Relaxed structures: MgHg3Se3Te

Biaxial strain was applied to MgHg3Se3Te in the (11-20) plane. Positive strain is tensile. Indices refer to the conventional cell of the ordered crystal (P3m1). The atoms and the rest of the lattice relaxed, so that the only stress is the imposed one.

MgHg3Se3Te (P3m1), relaxed in r2SCAN (VASP):
{"group": "P3m1", "cell": {"a": 4.411, "c": 14.365}, "sites": [["Hg", "1a", 0, 0, 0.2616], ["Hg", "1c", "2/3", "1/3", 0.5092], ["Hg", "1c", "2/3", "1/3", 0.9852], ["Mg", "1a", 0, 0, 0.7433], ["Se", "1a", 0, 0, 0.4476], ["Se", "1a", 0, 0, 0.9234], ["Se", "1c", "2/3", "1/3", 0.6968], ["Te", "1c", "2/3", "1/3", 0.1829]]}

MgHg3Se3Te (P3m1), relaxed in MS0 (VASP):
{"group": "P3m1", "cell": {"a": 4.391, "c": 14.266}, "sites": [["Hg", "1a", 0, 0, 0.259], ["Hg", "1c", "2/3", "1/3", 0.508], ["Hg", "1c", "2/3", "1/3", 0.9877], ["Mg", "1a", 0, 0, 0.7441], ["Se", "1a", 0, 0, 0.4457], ["Se", "1a", 0, 0, 0.9261], ["Se", "1c", "2/3", "1/3", 0.6955], ["Te", "1c", "2/3", "1/3", 0.1839]]}

MgHg3Se3Te (P3m1), relaxed in LAK (VASP):
{"group": "P3m1", "cell": {"a": 4.478, "c": 14.652}, "sites": [["Hg", "1a", 0, 0, 0.2611], ["Hg", "1c", "2/3", "1/3", 0.511], ["Hg", "1c", "2/3", "1/3", 0.9851], ["Mg", "1a", 0, 0, 0.7442], ["Se", "1a", 0, 0, 0.4472], ["Se", "1a", 0, 0, 0.9213], ["Se", "1c", "2/3", "1/3", 0.6981], ["Te", "1c", "2/3", "1/3", 0.182]]}

MgHg3Se3Te (P3m1), -3% biaxial strain in the (11-20) plane, relaxed in r2SCAN (VASP):
{"group": "Cm", "cell": {"a": 7.411, "b": 4.57, "c": 13.935, "beta": 90.0}, "sites": [["Hg", "2a", 0.1543, 0.5, 0.26], ["Hg", "2a", 0.3428, 0, 0.5083], ["Hg", "2a", 0.3436, 0, 0.9827], ["Mg", "2a", 0.1609, 0.5, 0.7413], ["Se", "2a", 0.1847, 0.5, 0.4497], ["Se", "2a", 0.1847, 0.5, 0.9245], ["Se", "2a", 0.3188, 0, 0.6995], ["Te", "2a", 0.3103, 0, 0.1839]]}

MgHg3Se3Te (P3m1), -3% biaxial strain in the (11-20) plane, relaxed in PBEsol (VASP):
{"group": "Cm", "cell": {"a": 7.374, "b": 4.55, "c": 13.805, "beta": 90.0}, "sites": [["Hg", "2a", 0.1544, 0.5, 0.2598], ["Hg", "2a", 0.3441, 0, 0.508], ["Hg", "2a", 0.345, 0, 0.9823], ["Mg", "2a", 0.1582, 0.5, 0.7406], ["Se", "2a", 0.1858, 0.5, 0.4501], ["Se", "2a", 0.1865, 0.5, 0.9257], ["Se", "2a", 0.3156, 0, 0.6995], ["Te", "2a", 0.3104, 0, 0.1841]]}

MgHg3Se3Te (P3m1), -3% biaxial strain in the (11-20) plane, relaxed in MS0 (VASP):
{"group": "Cm", "cell": {"a": 7.377, "b": 4.538, "c": 13.836, "beta": 90.0}, "sites": [["Hg", "2a", 0.1606, 0.5, 0.2575], ["Hg", "2a", 0.34, 0, 0.9849], ["Hg", "2a", 0.3404, 0, 0.5074], ["Mg", "2a", 0.1607, 0.5, 0.7421], ["Se", "2a", 0.1813, 0.5, 0.9269], ["Se", "2a", 0.1818, 0.5, 0.4481], ["Se", "2a", 0.3189, 0, 0.6983], ["Te", "2a", 0.3165, 0, 0.1849]]}

MgHg3Se3Te (P3m1), -1.5% biaxial strain in the (11-20) plane, relaxed in r2SCAN (VASP):
{"group": "Cm", "cell": {"a": 7.526, "b": 4.488, "c": 14.151, "beta": 90.0}, "sites": [["Hg", "2a", 0.1643, 0.5, 0.2608], ["Hg", "2a", 0.3358, 0, 0.5087], ["Hg", "2a", 0.3361, 0, 0.9838], ["Mg", "2a", 0.1644, 0.5, 0.7422], ["Se", "2a", 0.1735, 0.5, 0.924], ["Se", "2a", 0.1736, 0.5, 0.4488], ["Se", "2a", 0.327, 0, 0.6982], ["Te", "2a", 0.3253, 0, 0.1835]]}

MgHg3Se3Te (P3m1), -1.5% biaxial strain in the (11-20) plane, relaxed in PBEsol (VASP):
{"group": "Cm", "cell": {"a": 7.488, "b": 4.467, "c": 14.018, "beta": 90.0}, "sites": [["Hg", "2a", 0.1654, 0.5, 0.2604], ["Hg", "2a", 0.3357, 0, 0.5081], ["Hg", "2a", 0.3364, 0, 0.9836], ["Mg", "2a", 0.1633, 0.5, 0.7418], ["Se", "2a", 0.1735, 0.5, 0.4489], ["Se", "2a", 0.174, 0.5, 0.9254], ["Se", "2a", 0.3255, 0, 0.698], ["Te", "2a", 0.3262, 0, 0.1838]]}

MgHg3Se3Te (P3m1), -1.5% biaxial strain in the (11-20) plane, relaxed in MS0 (VASP):
{"group": "Cm", "cell": {"a": 7.491, "b": 4.462, "c": 14.05, "beta": 90.0}, "sites": [["Hg", "2a", 0.1657, 0.5, 0.2582], ["Hg", "2a", 0.3352, 0, 0.5076], ["Hg", "2a", 0.3353, 0, 0.9862], ["Mg", "2a", 0.1644, 0.5, 0.7431], ["Se", "2a", 0.1727, 0.5, 0.9265], ["Se", "2a", 0.1727, 0.5, 0.4469], ["Se", "2a", 0.3271, 0, 0.6969], ["Te", "2a", 0.3269, 0, 0.1844]]}

MgHg3Se3Te (P3m1), +1.5% biaxial strain in the (11-20) plane, relaxed in r2SCAN (VASP):
{"group": "Cm", "cell": {"a": 7.755, "b": 4.34, "c": 14.582, "beta": 90.0}, "sites": [["Hg", "2a", 0.167, 0.5, 0.4903], ["Hg", "2a", 0.1671, 0.5, 0.0136], ["Hg", "2a", 0.3341, 0, 0.7376], ["Mg", "2a", 0.332, 0, 0.2558], ["Se", "2a", 0.1619, 0.5, 0.3046], ["Se", "2a", 0.3379, 0, 0.077], ["Se", "2a", 0.338, 0, 0.5536], ["Te", "2a", 0.1619, 0.5, 0.8176]]}

MgHg3Se3Te (P3m1), +1.5% biaxial strain in the (11-20) plane, relaxed in PBEsol (VASP):
{"group": "Cm", "cell": {"a": 7.716, "b": 4.318, "c": 14.445, "beta": 90.0}, "sites": [["Hg", "2a", 0.1671, 0.5, 0.4913], ["Hg", "2a", 0.1673, 0.5, 0.0134], ["Hg", "2a", 0.3342, 0, 0.7381], ["Mg", "2a", 0.3317, 0, 0.2559], ["Se", "2a", 0.1614, 0.5, 0.3054], ["Se", "2a", 0.338, 0, 0.5537], ["Se", "2a", 0.3381, 0, 0.0752], ["Te", "2a", 0.1621, 0.5, 0.8171]]}

MgHg3Se3Te (P3m1), +1.5% biaxial strain in the (11-20) plane, relaxed in MS0 (VASP):
{"group": "Cm", "cell": {"a": 7.719, "b": 4.325, "c": 14.478, "beta": 90.0}, "sites": [["Hg", "2a", 0.1668, 0.5, 0.4916], ["Hg", "2a", 0.1671, 0.5, 0.0111], ["Hg", "2a", 0.3342, 0, 0.7403], ["Mg", "2a", 0.3322, 0, 0.2551], ["Se", "2a", 0.1623, 0.5, 0.3058], ["Se", "2a", 0.3375, 0, 0.5553], ["Se", "2a", 0.3376, 0, 0.0744], ["Te", "2a", 0.1623, 0.5, 0.8165]]}

MgHg3Se3Te (P3m1), +3% biaxial strain in the (11-20) plane, relaxed in r2SCAN (VASP):
{"group": "Cm", "cell": {"a": 7.869, "b": 4.279, "c": 14.797, "beta": 90.0}, "sites": [["Hg", "2a", 0.1666, 0.5, 0.0125], ["Hg", "2a", 0.1669, 0.5, 0.4899], ["Hg", "2a", 0.3353, 0, 0.7371], ["Mg", "2a", 0.3313, 0, 0.255], ["Se", "2a", 0.1586, 0.5, 0.3057], ["Se", "2a", 0.3411, 0, 0.0774], ["Se", "2a", 0.3416, 0, 0.5545], ["Te", "2a", 0.1586, 0.5, 0.8179]]}

MgHg3Se3Te (P3m1), +3% biaxial strain in the (11-20) plane, relaxed in PBEsol (VASP):
{"group": "Cm", "cell": {"a": 7.83, "b": 4.253, "c": 14.659, "beta": 90.0}, "sites": [["Hg", "2a", 0.1667, 0.5, 0.0122], ["Hg", "2a", 0.1669, 0.5, 0.4911], ["Hg", "2a", 0.3358, 0, 0.7374], ["Mg", "2a", 0.3309, 0, 0.255], ["Se", "2a", 0.1576, 0.5, 0.3067], ["Se", "2a", 0.3414, 0, 0.0755], ["Se", "2a", 0.3417, 0, 0.5547], ["Te", "2a", 0.1589, 0.5, 0.8175]]}

MgHg3Se3Te (P3m1), +3% biaxial strain in the (11-20) plane, relaxed in MS0 (VASP):
{"group": "Cm", "cell": {"a": 7.833, "b": 4.267, "c": 14.692, "beta": 90.0}, "sites": [["Hg", "2a", 0.1661, 0.5, 0.0101], ["Hg", "2a", 0.1665, 0.5, 0.4912], ["Hg", "2a", 0.336, 0, 0.7397], ["Mg", "2a", 0.3316, 0, 0.2544], ["Se", "2a", 0.159, 0.5, 0.3068], ["Se", "2a", 0.3403, 0, 0.0748], ["Se", "2a", 0.3409, 0, 0.5562], ["Te", "2a", 0.1596, 0.5, 0.8169]]}

MgHg3Se3Te (P3m1), +3% biaxial strain in the (11-20) plane, relaxed in LAK (VASP):
{"group": "Cm", "cell": {"a": 7.99, "b": 4.355, "c": 15.089, "beta": 90.0}, "sites": [["Hg", "2a", 0.1649, 0.5, 0.488], ["Hg", "2a", 0.165, 0.5, 0.0134], ["Hg", "2a", 0.3374, 0, 0.7377], ["Mg", "2a", 0.3322, 0, 0.2544], ["Se", "2a", 0.1606, 0.5, 0.3037], ["Se", "2a", 0.3395, 0, 0.0797], ["Se", "2a", 0.3398, 0, 0.5543], ["Te", "2a", 0.1604, 0.5, 0.8188]]}

MgHg3Se3Te (P3m1), +3% biaxial strain in the (11-20) plane, other dimensions held, relaxed in r2SCAN (VASP):
{"group": "Cm", "cell": {"a": 7.869, "b": 4.411, "c": 14.797, "beta": 90.0}, "sites": [["Hg", "2a", 0.1672, 0.5, 0.0135], ["Hg", "2a", 0.1676, 0.5, 0.4909], ["Hg", "2a", 0.3338, 0, 0.7384], ["Mg", "2a", 0.3319, 0, 0.2553], ["Se", "2a", 0.1626, 0.5, 0.3051], ["Se", "2a", 0.3371, 0, 0.0763], ["Se", "2a", 0.3376, 0, 0.5539], ["Te", "2a", 0.1622, 0.5, 0.8167]]}

MgHg3Se3Te (P3m1), +3% biaxial strain in the (11-20) plane, other dimensions held, relaxed in PBEsol (VASP):
{"group": "Cm", "cell": {"a": 7.83, "b": 4.389, "c": 14.659, "beta": 90.0}, "sites": [["Hg", "2a", 0.1669, 0.5, 0.013], ["Hg", "2a", 0.1675, 0.5, 0.4921], ["Hg", "2a", 0.3344, 0, 0.7388], ["Mg", "2a", 0.3317, 0, 0.2553], ["Se", "2a", 0.1621, 0.5, 0.3062], ["Se", "2a", 0.337, 0, 0.0743], ["Se", "2a", 0.3376, 0, 0.5541], ["Te", "2a", 0.1627, 0.5, 0.8162]]}

MgHg3Se3Te (P3m1), +3% biaxial strain in the (11-20) plane, other dimensions held, relaxed in MS0 (VASP):
{"group": "Cm", "cell": {"a": 7.833, "b": 4.391, "c": 14.692, "beta": 90.0}, "sites": [["Hg", "2a", 0.1663, 0.5, 0.0108], ["Hg", "2a", 0.1671, 0.5, 0.4922], ["Hg", "2a", 0.3354, 0, 0.741], ["Mg", "2a", 0.3318, 0, 0.2546], ["Se", "2a", 0.1624, 0.5, 0.3063], ["Se", "2a", 0.3363, 0, 0.0737], ["Se", "2a", 0.3372, 0, 0.5556], ["Te", "2a", 0.1635, 0.5, 0.8158]]}
